Relaxed structures: In2B2As3Sb

In In2B2As3Sb, a fraction x of the In atoms was replaced by Ga. Every composition used one cell of 8 atoms with 2 of these sites, and the atoms and the lattice relaxed.

In2B2As3Sb (Cm), relaxed in HSE06:
{"group": "Cm", "cell": {"a": 12.904, "b": 3.807, "c": 7.005, "beta": 99.02}, "sites": [["As", "2a", 0.0133, 0.5, 0.4496], ["As", "2a", 0.276, 0, 0.805], ["As", "2a", 0.4849, 0.5, 0.025], ["B", "2a", 0.0454, 0.5, 0.1666], ["B", "2a", 0.3208, 0.5, 0.9532], ["In", "2a", 0.0704, 0, 0.6969], ["In", "2a", 0.3141, 0, 0.4529], ["Sb", "2a", 0.225, 0.5, 0.2007]]}

InGaB2As3Sb (Cm), relaxed in PBEsol:
{"group": "Cm", "cell": {"a": 12.668, "b": 3.752, "c": 6.798, "beta": 99.02}, "sites": [["As", "2a", 0.0027, 0.5, 0.4483], ["As", "2a", 0.2783, 0, 0.7938], ["As", "2a", 0.4875, 0.5, 0.0258], ["B", "2a", 0.0464, 0.5, 0.1696], ["B", "2a", 0.3217, 0.5, 0.9504], ["Ga", "2a", 0.3132, 0, 0.4505], ["In", "2a", 0.0704, 0, 0.6946], ["Sb", "2a", 0.2299, 0.5, 0.217]]}

InGaB2As3Sb (Cm), relaxed in HSE06:
{"group": "Cm", "cell": {"a": 12.704, "b": 3.776, "c": 6.802, "beta": 99.03}, "sites": [["As", "2a", 0.0029, 0.5, 0.4502], ["As", "2a", 0.2776, 0, 0.7921], ["As", "2a", 0.4876, 0.5, 0.0256], ["B", "2a", 0.047, 0.5, 0.1712], ["B", "2a", 0.3216, 0.5, 0.9506], ["Ga", "2a", 0.3129, 0, 0.4481], ["In", "2a", 0.07, 0, 0.6937], ["Sb", "2a", 0.2304, 0.5, 0.2185]]}

Ga2B2As3Sb (Cm), relaxed in PBEsol:
{"group": "Cm", "cell": {"a": 12.475, "b": 3.709, "c": 6.618, "beta": 99.69}, "sites": [["As", "2a", 0.0101, 0.5, 0.4677], ["As", "2a", 0.2681, 0, 0.7881], ["As", "2a", 0.488, 0.5, 0.0157], ["B", "2a", 0.047, 0.5, 0.171], ["B", "2a", 0.3188, 0.5, 0.943], ["Ga", "2a", 0.0693, 0, 0.6937], ["Ga", "2a", 0.3166, 0, 0.4534], ["Sb", "2a", 0.2321, 0.5, 0.2173]]}

Ga2B2As3Sb (Cm), relaxed in HSE06:
{"group": "Cm", "cell": {"a": 12.503, "b": 3.728, "c": 6.63, "beta": 99.62}, "sites": [["As", "2a", 0.0098, 0.5, 0.4685], ["As", "2a", 0.2679, 0, 0.7873], ["As", "2a", 0.4881, 0.5, 0.0158], ["B", "2a", 0.0477, 0.5, 0.172], ["B", "2a", 0.3187, 0.5, 0.9434], ["Ga", "2a", 0.0692, 0, 0.693], ["Ga", "2a", 0.316, 0, 0.4515], ["Sb", "2a", 0.2326, 0.5, 0.2185]]}
